Pt4Ga7Al (Amm2)

Pt4Ga7Al was derived from Au4Ga7Al (Amm2; itself made from AuGa2 by substitution) by replacing Au by Pt.

PBEsol: plane-wave DFT (GPAW), gave the structure
PET-OMat-S: machine-learned potential, relaxed for itself

Computing times, on virtual CPUs of a shared server
Method | k-points | One run
PBEsol (GPAW) | 7×4×4 | 2.4 min on 4 CPUs
rSCAN (GPAW) | 7×4×4 | 8.3 min on 8 CPUs
PET-OMat-S | n/a | under 1 s on 1 CPU
One run is the wall time to compute the 12-atom cell from scratch, at fixed geometry with those k-points, plus any analysis of its bands, orbitals and charges, which differs between methods.

The density of states is a broadened average over interpolated bands, and can be 20% or more from the value at the Fermi level itself.

{"space_group": "Amm2 (No. 38)", "abc_angstrom": [4.219, 8.32, 11.845], "angles": [90, 90, 90], "sites": [["Al", "2b", 0.5, 0, 0.6237], ["Ga", "2b", 0.5, 0, 0.8761], ["Ga", "4d", 0, 0.2508, 0.1266], ["Ga", "4d", 0, 0.2499, 0.3733], ["Ga", "2b", 0.5, 0, 0.3771], ["Ga", "2b", 0.5, 0, 0.1235], ["Pt", "2a", 0, 0, 0.0002], ["Pt", "4e", 0.5, 0.2512, 0.2491], ["Pt", "2a", 0, 0, 0.5014]]}

Property | Method and value
Formation energy (eV/atom) | PBEsol gives −0.630, PET-OMat-S gives −0.615
Volume per atom (Å³) | PBEsol gives 17.32, PET-OMat-S gives 18.04
Bulk modulus (GPa) | PET-OMat-S gives 97
Density of states within 0.4 eV of E_F (states/eV per atom) | PBEsol gives 0.39

It has no band gap in PBEsol, and the states at the Fermi level are mainly Pt d, Ga p and Pt p.

At 0 K, PET-OMat-S finds no imaginary vibration in a supercell of 24 atoms.